Orthorhombic CaZn3O4 from first principles

CaZn3O4 was modelled from MgZn3O4 (I-42m; itself made from ZnO by substitution) by rearranging the Mg and Zn atoms into a pattern of space group Amm2, then replacing Mg by Ca.

How was it computed?
Structure relaxed by PBE in the program VASP. Relaxed separately: the machine-learned potential MACE-MPA-0.

Computing times, on virtual CPUs of a shared server
Method | k-points | One run
PBE (VASP) | 12×7×7 | 2.1 min on 2 CPUs
MACE-MPA-0 | n/a | under 1 s on 1 CPU
One run is the wall time to compute the 8-atom cell from scratch, at fixed geometry with those k-points, plus any analysis of its bands, orbitals and charges, which differs between methods.

Where are the atoms?
{"space_group": "Amm2 (No. 38)", "abc_angstrom": [3.397, 6.822, 9.431], "angles": [90, 90, 90], "sites": [["O", "2b", 0.5, 0, 0.6271], ["O", "2b", 0.5, 0, 0.1385], ["O", "4d", 0, 0.2314, 0.3657], ["Ca", "2a", 0, 0, 0.9965], ["Zn", "2a", 0, 0, 0.4986], ["Zn", "4e", 0.5, 0.2438, 0.2496]]}

Ca has 4 O at 2.16 to 2.21 Å; Zn has 4 O at 1.97 to 2.09 Å.

What is known of its stability?
At 0 K, MACE-MPA-0 finds no imaginary vibration in a supercell of 16 atoms.

What does the calculation predict?
Property | PBE | MACE-MPA-0
Band gap (eV) | 1.17 | n/a
Formation energy (eV/atom) | −1.729 | −1.864
Volume per atom (Å³) | 13.66 | 13.73
Bulk modulus (GPa) | n/a | 106
Harmonic-mean electron mass (m_e) | 0.201 | n/a

In PBE the gap is direct; the valence edge is mainly O p and Zn d; the conduction edge is mainly Zn s and O s.